Magnetic moments of Mo4Mn2InO17 (P-3m1)

The starting structure is that of Mo6TlO17 (P-3m1), with the Mo on one of its sites replaced by Mn, and Tl replaced by In.

Method
VASP relaxed the atoms and the lattice in PBE+U, with PBE PAW potentials (O, Mn_pv, Mo_pv, In_d), a 520 eV cutoff, Gaussian smearing of 0.05 eV, U = 3.9 eV on Mn d, U = 4.38 eV on Mo d and 5×5×2 k-points along the computed cell's own vectors. r2SCAN was run once at that geometry, with no U, from the same starting spins. The spins are collinear and spin–orbit coupling is left out, so no moment has an orbital part. An atom's moment is the part within a sphere round it, so the atoms' moments needn't add up to the cell's. In a test, such moments on V to Ni lay typically 0.2 to 0.4 μB from measured ordered moments. In a test, a search of spin orders like the one below ended with antiparallel spins for three in four known antiferromagnets, and with parallel ones for seven in eight ferromagnets.

Computing times, on virtual CPUs of a shared Intel Xeon server
Method | k-points | Work | Runs | Total CPU time
PBE+U (VASP) | 5×5×2 | 1 cell of 24 atoms, relaxed | 7 | 3.7 h
r2SCAN (VASP) | 5×5×2 | 1 cell of 24 atoms, fixed geometry | 1 | 88 min
A total includes any relaxation, mostly from another method's geometry, and further runs for band edges, spin states, other properties or references, whose cells and meshes can differ.

A machine-learned potential finds that the relaxed structure, once disturbed, distorts and gains about 22 meV per atom or more. In a metal, r2SCAN tends to overstate moments. The PBE+U formation energy is against the pure elements, each relaxed by the same method but with no U on Mn or Mo. It includes the fitted corrections of Wang et al. (2021) that the Materials Project uses: −0.687 eV for each O, −1.668 eV for each Mn and −3.202 eV for each Mo. In a test on known compounds, such values lay typically 0.05 eV per atom from measured enthalpies, and over 0.18 in one case of ten. It doesn't show whether the crystal is stable against other compounds.

Structure
The crystal is trigonal (P-3m1). Its 24-atom cell in extended XYZ format, in Å:
24
Lattice="5.5372 0 0 -2.7686 4.7953 0 0 0 14.2438" pbc="T T T"
O 1.384 2.398 7.122
O -1.384 2.398 7.122
O 2.769 0 7.122
O 2.769 1.598 0.354
O 0 3.197 13.89
O 4.173 0.788 9.288
O 2.769 3.22 9.288
O -1.461 4.041 11.596
O 0 1.509 11.596
O 1.461 4.041 11.596
O 1.307 0.755 2.647
O 2.769 3.286 2.647
O 4.23 0.755 2.647
O -1.404 4.008 4.956
O 0 1.575 4.956
O 1.404 4.008 4.956
O 1.364 0.788 9.288
Mn 2.769 1.598 8.141
Mn 0 3.197 6.103
Mo 0 0 4.163
Mo 0 0 10.081
Mo 2.769 1.598 2.082
Mo 0 3.197 12.162
In 0 0 0

Spin moments in μB, in the same order of atoms:
PBE+U: 0.47 0.47 0.47 0.00 0.00 0.01 0.01 0.00 0.00 0.00 0.00 0.00 0.00 0.01 0.01 0.01 0.01 3.28 3.28 0.01 0.01 0.00 0.00 0.00
r2SCAN: 0.53 0.53 0.53 0.00 0.00 0.01 0.01 0.00 0.00 0.00 0.00 0.00 0.00 0.01 0.01 0.01 0.01 2.48 2.48 −0.01 −0.01 0.00 0.00 0.00

Results
Net spin moment of the 24-atom cell: PBE+U gives 8.56 μB, r2SCAN gives 7.02 μB
Formation energy: PBE+U gives −1.748 eV/atom
Volume: PBE+U gives 15.76 Å³ per atom

In PBE+U the state given has parallel spins, and no gap or one of under 0.1 eV. Its spins started with sizes of 5 μB on Mn and 1 μB on Mo. The crystal was first relaxed from a start with parallel spins, and one other pattern of signs was then tried at that geometry. The first state is the one given. The other had antiparallel spins that cancel, and lay 70 meV per atom of Mn above it. An order that wasn't tried may lie lower. The relaxation kept the symmetry of the atoms and their starting spins. Any distortions of under 0.02 Å were then averaged out. r2SCAN reached another spin state than PBE+U did.